LiCuGa2Te4 (I-42m)

This crystal was built from AgCuGa2Te4 (I-42m) by replacing Ag by Li.

Our DFT code relaxed the cell in r2SCAN, with our DFT code's soft PAW datasets, plane waves to 500 eV, Gaussian smearing of 0.1 eV. That geometry also served for the hybrid HSE06 (our DFT code). A copy was also relaxed with PBEsol (our DFT code) and the machine-learned potential PET-OMat-S.

Computing times, on virtual CPUs of a shared AMD EPYC server
Method | k-points | One run
r2SCAN (our DFT code) | 8×8×8 | 4 min on 2 CPUs
r2SCAN (GPAW) | 8×8×8 | not given
PBEsol (our DFT code) | 8×8×8 | 2.9 min on 1 CPU
HSE06 (our DFT code) | 5×5×5 | 2.7 min on 4 CPUs
PET-OMat-S | n/a | under 1 s on 1 CPU
One run is the wall time to compute the 8-atom cell from scratch, at fixed geometry with those k-points, plus any analysis of its bands, orbitals and charges, which differs between methods.

Spin-orbit coupling is left out of the properties listed below, though the crystal holds Te.

The crystal is tetragonal (I-42m). Its primitive cell in extended XYZ format, in Å:
8
Lattice="-3.0229 3.0229 6.1986 3.0229 -3.0229 6.1986 3.0229 3.0229 -6.1986" pbc="T T T"
Cu 0 0 6.199
Ga 3.023 0 3.099
Ga 0 3.023 3.099
Li 0 0 0
Te 1.466 -1.466 4.678
Te 1.557 1.557 1.521
Te -1.466 1.466 4.678
Te 1.466 1.466 7.719

Li has 4 Te at 2.68 Å; Ga has 4 Te at 2.66 Å; Cu has 4 Te at 2.57 Å.

At 0 K, PET-OMat-S finds no imaginary vibration in a supercell of 64 atoms.

Band gap (eV): r2SCAN gives 0.50, HSE06 gives 1.01, PBEsol gives 0.19
Formation energy (eV/atom): r2SCAN gives −0.522, PBEsol gives −0.387, PET-OMat-S gives −0.445
Volume per atom (Å³): r2SCAN gives 28.32, PBEsol gives 27.69, PET-OMat-S gives 29.13
Bulk modulus (GPa): PET-OMat-S gives 37
Harmonic-mean hole mass (m_e): r2SCAN gives 0.26

In r2SCAN the gap is nearly direct; the valence edge is mainly Te p and Cu d; the conduction edge is mainly Ga s and Te p.